Relaxed structures: Cs2RbCuF6

In Cs2RbCuF6, every Cu atom was replaced by Ag or Au. Each began in the structure of Cs2RbCuF6, and the atoms and the lattice relaxed within its symmetry.

Cs2RbCuF6 (Fm-3m), spin-polarized, relaxed in r2SCAN (VASP):
{"group": "Fm-3m", "cell": {"a": 9.118}, "sites": [["Cs", "8c", 0.25, 0.25, 0.25], ["Cu", "4b", 0, 0, 0.5], ["F", "24e", 0, 0, 0.2913], ["Rb", "4a", 0, 0, 0]]}

Cs2RbCuF6 (Fm-3m), spin-polarized, relaxed in PBEsol (GPAW):
{"group": "Fm-3m", "cell": {"a": 9.096}, "sites": [["Cs", "8c", 0.25, 0.25, 0.25], ["Cu", "4b", 0, 0, 0.5], ["F", "24e", 0, 0, 0.2889], ["Rb", "4a", 0, 0, 0]]}

Cs2RbAgF6 (Fm-3m), relaxed in r2SCAN (VASP):
{"group": "Fm-3m", "cell": {"a": 9.389}, "sites": [["Ag", "4b", 0, 0, 0.5], ["Cs", "8c", 0.25, 0.25, 0.25], ["F", "24e", 0, 0, 0.278], ["Rb", "4a", 0, 0, 0]]}

Cs2RbAuF6 (Fm-3m), unstable to distortion according to a learned potential, relaxed in r2SCAN (VASP):
{"group": "Fm-3m", "cell": {"a": 9.467}, "sites": [["Au", "4b", 0, 0, 0.5], ["Cs", "8c", 0.25, 0.25, 0.25], ["F", "24e", 0, 0, 0.2757], ["Rb", "4a", 0, 0, 0]]}

Cs2RbAuF6 (Fm-3m), unstable to distortion according to a learned potential, relaxed in PBEsol (GPAW):
{"group": "Fm-3m", "cell": {"a": 9.446}, "sites": [["Au", "4b", 0, 0, 0.5], ["Cs", "8c", 0.25, 0.25, 0.25], ["F", "24e", 0, 0, 0.274], ["Rb", "4a", 0, 0, 0]]}

Cs2RbAgF6 (Fm-3m), held on the lattice of Cs2RbCuF6, relaxed in r2SCAN (VASP):
{"group": "Fm-3m", "cell": {"a": 9.118}, "sites": [["Ag", "4b", 0, 0, 0.5], ["Cs", "8c", 0.25, 0.25, 0.25], ["F", "24e", 0, 0, 0.2746], ["Rb", "4a", 0, 0, 0]]}

Cs2RbAgF6 (Fm-3m), held on the lattice of Cs2RbCuF6, relaxed in PBEsol (GPAW):
{"group": "Fm-3m", "cell": {"a": 9.096}, "sites": [["Ag", "4b", 0, 0, 0.5], ["Cs", "8c", 0.25, 0.25, 0.25], ["F", "24e", 0, 0, 0.274], ["Rb", "4a", 0, 0, 0]]}
